Fe2Sc3InS8 (R-3m)

Fe2Sc3InS8 was derived from FeIn2S4 (Fd-3m) by replacing 75% of the In by Sc in an ordered pattern.

PBE: plane-wave DFT (GPAW), gave the structure
MACE-MPA-0: machine-learned potential, relaxed for itself

Computing times, on virtual CPUs of a shared server
Method | k-points | One run
PBE (GPAW) | 6×6×6 | 10 min on 8 CPUs
MACE-MPA-0 | n/a | under 1 s on 1 CPU
One run is the wall time to compute the 14-atom cell from scratch, at fixed geometry with those k-points, plus any analysis of its bands, orbitals and charges, which differs between methods.

The density of states is a broadened average over interpolated bands, and can be 20% or more from the value at the Fermi level itself. The orbitals' densities at the program's own Fermi level add up to more than the PBE density of states. Two such values in three are over 10% too low, and some by half. The formation energy's elemental references include the S8 molecule. Bulk Fe2Sc3InS8 was computed with parallel spins. At its relaxed geometry under PBE, one antiparallel start ends within 15 meV per magnetic atom, so the true order is left open.

data_Fe2Sc3InS8
_symmetry_space_group_name_H-M 'R-3m'
_symmetry_Int_Tables_number 166
_cell_length_a 7.442
_cell_length_b 7.442
_cell_length_c 18.332
_cell_angle_alpha 90
_cell_angle_beta 90
_cell_angle_gamma 120
loop_
_atom_site_label
_atom_site_fract_x
_atom_site_fract_y
_atom_site_fract_z
S1 0 0 0.2458
S2 0.1645 0.3289 0.0866
Fe1 0 0 0.3748
Sc1 0 0.5 0.5
In1 0 0 0

At 0 K, MACE-MPA-0 finds no imaginary vibration at the zone centre. Its PBE energy of mixing from FeIn2S4 and FeSc2S4 in the Fd-3m structure is +14 meV/atom.

Property | PBE | MACE-MPA-0
Formation energy (eV/atom) | −1.176 | −1.140
Spin moment per atom (μB) | 0.57 | n/a
Volume per atom (Å³) | 20.94 | 21.04
Bulk modulus (GPa) | n/a | 80
Density of states within 0.4 eV of E_F (states/eV per atom) | 0.43 | n/a

It has no band gap in PBE, and the states at the Fermi level are mainly Fe d.